Crystal record: Ir4CuPd3 (C222)

This crystal was derived from IrNi (I41/amd) by replacing Ni by Cu, then replacing 75% of the Cu by Pd in an ordered pattern.

Method
r2SCAN: meta-GGA DFT, gave the structure
HSE06: hybrid DFT, relaxed for itself
PET-OMat-S: machine-learned potential, relaxed for itself

Computing times, on virtual CPUs of a shared AMD EPYC server
Method | k-points | One run
r2SCAN | 8×8×7 | 2.1 min on 1 CPU
HSE06 | 7×7×6 | 91 s on 6 CPUs
PET-OMat-S | n/a | under 1 s on 1 CPU
One run is the wall time to compute the 8-atom cell from scratch, at fixed geometry with those k-points, plus any analysis of its bands, orbitals and charges, which differs between methods.

HSE06 tends to make a metal's bands too wide and its moments too large, so a GGA is often nearer to measurement. The density of states is a broadened average over interpolated bands, and can be 20% or more from the value at the Fermi level itself.

Structure
data_Ir4CuPd3
_symmetry_space_group_name_H-M 'C222'
_symmetry_Int_Tables_number 21
_cell_length_a 5.428
_cell_length_b 7.611
_cell_length_c 5.449
_cell_angle_alpha 90
_cell_angle_beta 90
_cell_angle_gamma 90
loop_
_atom_site_label
_atom_site_fract_x
_atom_site_fract_y
_atom_site_fract_z
Pd1 0 0 0.5
Cu1 0 0.5 0
Pd2 0.25 0.25 0.2449
Ir1 0.25 0.75 0.2481
Ir2 0 0.5 0.5
Ir3 0 0 0

Properties
Formation energy (eV/atom): r2SCAN gives 0.128, HSE06 gives 0.131, PET-OMat-S gives 0.117
Volume per atom (Å³): r2SCAN gives 14.07, HSE06 gives 13.92, PET-OMat-S gives 14.40
Bulk modulus (GPa): r2SCAN gives 278, HSE06 gives 284, PET-OMat-S gives 255
Density of states within 0.4 eV of E_F (states/eV per atom): r2SCAN gives 0.96, HSE06 gives 0.61
Shear modulus (GPa): r2SCAN gives 118, HSE06 gives 122, PET-OMat-S gives 99
Debye temperature from elasticity (K): r2SCAN gives 363, HSE06 gives 369, PET-OMat-S gives 336

It has no band gap in r2SCAN, and the states at the Fermi level are mainly Ir d and Pd d. It has none in HSE06 either.

Stability
At 0 K, PBEsol in a DFT program finds no imaginary vibration at the zone centre. In r2SCAN it is unstable against its elements.